Cd3Br2Cl4 (P-1)

This crystal was derived from CdCl2 (R-3m) by replacing 33.3% of the Cl by Br in an ordered pattern.

We optimised the atoms and lattice with plane-wave PBE+D3(BJ) in our DFT code, keeping the symmetry. For comparison we relaxed it with the machine-learned potential PET-MAD-S 1.6+D3(BJ).

Computing times, on virtual CPUs of a shared Intel Xeon (Granite Rapids) server
Method | k-points | One run
PBE+D3(BJ) (our DFT code) | 4×5×5 | 2.3 min on 1 CPU
PET-MAD-S 1.6+D3(BJ) | n/a | under 1 s on 1 CPU
One run is the wall time to compute the 9-atom cell from scratch, at fixed geometry with those k-points, plus any analysis of its bands, orbitals and charges, which differs between methods.

The formation energy's elemental references include the Br2 molecule.

data_Cd3Br2Cl4
_symmetry_space_group_name_H-M 'P-1'
_symmetry_Int_Tables_number 2
_cell_length_a 6.493
_cell_length_b 6.751
_cell_length_c 6.757
_cell_angle_alpha 119.96
_cell_angle_beta 99.5
_cell_angle_gamma 100.99
loop_
_atom_site_label
_atom_site_fract_x
_atom_site_fract_y
_atom_site_fract_z
Cl1 0.2368 0.249 0.7468
Br1 0.2627 0.5941 0.422
Cl2 0.2367 0.9148 0.0769
Cd1 0.0026 0.1629 0.3319
Cd2 0 0.5 0

Cd has 2 Br at 2.76 to 2.78 and 4 Cl at 2.65 to 2.67 Å.

At 0 K, PBE+D3(BJ) finds no imaginary vibration at the zone centre.

Property | PBE+D3(BJ) | PET-MAD-S 1.6+D3(BJ)
Band gap (eV) | 2.99 | n/a
Formation energy (eV/atom) | −1.163 | −1.360
Volume per atom (Å³) | 26.64 | 26.23
Mean static permittivity | 7.4 | n/a
Bulk modulus (GPa) | 19 | 22
Harmonic-mean electron mass (m_e) | 0.340 | n/a
Harmonic-mean hole mass (m_e) | 1.25 | n/a
Mean electronic permittivity | 3.67 | n/a
Shear modulus (GPa) | 9 | 11

In PBE+D3(BJ) the gap is indirect; the valence edge is mainly Br p and Cl p. Local-orbital LDA in the program SIESTA disagrees on the volume per atom, giving 23.59 Å³.